Relaxed structures: Ag2InGaTe4

The Ag and Ga atoms of Ag2InGaTe4 were arranged in different patterns on the sites that they share. All patterns used one cell of 16 atoms with 6 of these sites, and the atoms and the lattice relaxed.

Ag2InGaTe4 (C2), relaxed in LDA (VASP):
{"group": "C2", "cell": {"a": 8.882, "b": 12.353, "c": 6.281, "beta": 134.99}, "sites": [["Ag", "2a", 0, 0.9999, 0], ["Ag", "2b", 0, 0.75, 0.5], ["Ga", "2a", 0, 0.5, 0], ["In", "2b", 0, 0.25, 0.5], ["Te", "4c", 0.2378, 0.6198, 0.4866], ["Te", "4c", 0.2488, 0.3803, 0.011]]}

Ag2InGaTe4 (Aem2), relaxed in LDA (VASP):
{"group": "Aem2", "cell": {"a": 8.835, "b": 8.866, "c": 12.509}, "sites": [["Ag", "4a", 0, 0, 0.4918], ["Ag", "4c", 0.2615, 0.25, 0.2489], ["Ga", "4b", 0.5, 0, 0.0109], ["In", "4c", 0.2437, 0.25, 0.7501], ["Te", "4c", 0.0113, 0.25, 0.3716], ["Te", "4c", 0.4985, 0.25, 0.3867], ["Te", "8d", 0.2503, 0.0061, 0.12]]}

Ag2InGaTe4 (Ama2), relaxed in LDA (VASP):
{"group": "Ama2", "cell": {"a": 8.889, "b": 8.837, "c": 12.519}, "sites": [["Ag", "4a", 0, 0, 0.0023], ["Ag", "4b", 0.25, 0.2474, 0.2525], ["Ga", "4a", 0, 0, 0.4952], ["In", "4b", 0.25, 0.275, 0.7495], ["Te", "4b", 0.25, 0.0148, 0.117], ["Te", "4b", 0.25, 0.4997, 0.1228], ["Te", "8c", 0.0044, 0.2492, 0.3804]]}
